Computed properties of AgGePSe (R3m)

AgGePSe was modelled from CuGePSe (R3m) by replacing Cu by Ag.

Method
Our DFT code relaxed the cell in r2SCAN, with our DFT code's soft PAW datasets, plane waves to 500 eV, Gaussian smearing of 0.1 eV. A copy was also relaxed with the hybrid HSE06 (our DFT code), PBEsol (our DFT code) and the machine-learned potential PET-OMat-S.

Computing times, on virtual CPUs of a shared AMD EPYC server
Method | k-points | One run
r2SCAN (our DFT code) | 11×11×11 | 1.8 min on 1 CPU
PBEsol (our DFT code) | 11×11×11 | 75 s on 1 CPU
revTPSS (VASP) | 11×11×11 | not given
OFR2 (VASP) | 11×11×11 | not given
HSE06 (our DFT code) | 10×10×10 | 95 s on 8 CPUs
HSE12s (our DFT code) | 10×10×10 | 95 s on 8 CPUs
PET-OMat-S | n/a | under 1 s on 1 CPU
One run is the wall time to compute the 4-atom cell from scratch, at fixed geometry with those k-points, plus any analysis of its bands, orbitals and charges, which differs between methods.

The formation energy's elemental references include orthorhombic P. The Fermi velocity is from interpolated bands, which at times puts it 10 to 20% too low. HSE06 tends to make a metal's bands too wide and its moments too large, so a GGA is often nearer to measurement. The density of states is a broadened average over interpolated bands, and can be 20% or more from the value at the Fermi level itself.

Properties
Property | r2SCAN | HSE06 | PBEsol | PET-OMat-S
Formation energy (eV/atom) | −0.062 | −0.069 | −0.017 | −0.047
Volume per atom (Å³) | 22.93 | 23.02 | 22.59 | 23.82
Bulk modulus (GPa) | n/a | n/a | n/a | 54
Density of states at E_F (states/eV per atom) | 0.13 | 0.06 | 0.22 | n/a
Highest phonon at Γ (cm⁻¹) | 369 | 377 | 351 | 320
Mean Fermi velocity (10⁵ m/s) | n/a | n/a | 3.8 | n/a

It has no band gap in r2SCAN. It has none in HSE06 or HSE12s either.

Stability
At 0 K, r2SCAN finds no imaginary vibration at the zone centre, though PET-OMat-S finds a vibration that is very soft or unstable.

Structure
The crystal is trigonal (R3m). Its primitive cell in JSON:
{"lattice_angstrom": [[3.8892, 0.0, 0.0], [-1.9446, -3.3682, 0.0], [0.0, 2.2454, -7.0003]], "species": ["P", "Ag", "Ge", "Se"], "fractional": [[0.1219, 0.2438, 0.3657], [0.0092, 0.0184, 0.0275], [0.501, 0.002, 0.503], [0.6106, 0.2213, 0.8319]]}